Relaxed structures: AuCu3Ge4

A uniaxial stress strained AuCu3Ge4 along [100]. Positive strain is tensile. Indices refer to the conventional cell of the ordered crystal (P2/m). On the hexagonal axes of the simpler crystal in which Cu and Au aren't told apart, [100] is of the type <0001>. The atoms and the rest of the lattice relaxed, so that the only stress is the imposed one.

AuCu3Ge4 (P2/m), relaxed in PBEsol (VASP):
{"group": "P2/m", "cell": {"a": 5.037, "b": 3.9, "c": 6.572, "beta": 90.51}, "sites": [["Au", "1f", 0, 0.5, 0.5], ["Cu", "1a", 0, 0, 0], ["Cu", "1d", 0.5, 0, 0], ["Cu", "1h", 0.5, 0.5, 0.5], ["Ge", "2m", 0.2778, 0, 0.3292], ["Ge", "2n", 0.2513, 0.5, 0.8524]]}

AuCu3Ge4 (P2/m), -3% uniaxial strain along [100], relaxed in PBEsol (VASP):
{"group": "P2/m", "cell": {"a": 4.885, "b": 3.938, "c": 6.621, "beta": 90.52}, "sites": [["Au", "1f", 0, 0.5, 0.5], ["Cu", "1a", 0, 0, 0], ["Cu", "1d", 0.5, 0, 0], ["Cu", "1h", 0.5, 0.5, 0.5], ["Ge", "2m", 0.279, 0, 0.3297], ["Ge", "2n", 0.2495, 0.5, 0.8534]]}

AuCu3Ge4 (P2/m), -1.5% uniaxial strain along [100], relaxed in PBEsol (VASP):
{"group": "P2/m", "cell": {"a": 4.961, "b": 3.921, "c": 6.594, "beta": 90.52}, "sites": [["Au", "1f", 0, 0.5, 0.5], ["Cu", "1a", 0, 0, 0], ["Cu", "1d", 0.5, 0, 0], ["Cu", "1h", 0.5, 0.5, 0.5], ["Ge", "2m", 0.2785, 0, 0.3297], ["Ge", "2n", 0.2502, 0.5, 0.8531]]}

AuCu3Ge4 (P2/m), +1.5% uniaxial strain along [100], relaxed in PBEsol (VASP):
{"group": "P2/m", "cell": {"a": 5.112, "b": 3.881, "c": 6.547, "beta": 90.48}, "sites": [["Au", "1f", 0, 0.5, 0.5], ["Cu", "1a", 0, 0, 0], ["Cu", "1d", 0.5, 0, 0], ["Cu", "1h", 0.5, 0.5, 0.5], ["Ge", "2m", 0.2773, 0, 0.3289], ["Ge", "2n", 0.2522, 0.5, 0.8519]]}

AuCu3Ge4 (P2/m), +3% uniaxial strain along [100], relaxed in PBEsol (VASP):
{"group": "P2/m", "cell": {"a": 5.188, "b": 3.856, "c": 6.532, "beta": 90.48}, "sites": [["Au", "1f", 0, 0.5, 0.5], ["Cu", "1a", 0, 0, 0], ["Cu", "1d", 0.5, 0, 0], ["Cu", "1h", 0.5, 0.5, 0.5], ["Ge", "2m", 0.2765, 0, 0.328], ["Ge", "2n", 0.2528, 0.5, 0.8509]]}

AuCu3Ge4 (P2/m), +3% uniaxial strain along [100], other dimensions held, relaxed in PBEsol (VASP):
{"group": "P2/m", "cell": {"a": 5.188, "b": 3.901, "c": 6.57, "beta": 90.51}, "sites": [["Au", "1f", 0, 0.5, 0.5], ["Cu", "1a", 0, 0, 0], ["Cu", "1d", 0.5, 0, 0], ["Cu", "1h", 0.5, 0.5, 0.5], ["Ge", "2m", 0.2763, 0, 0.3291], ["Ge", "2n", 0.252, 0.5, 0.852]]}
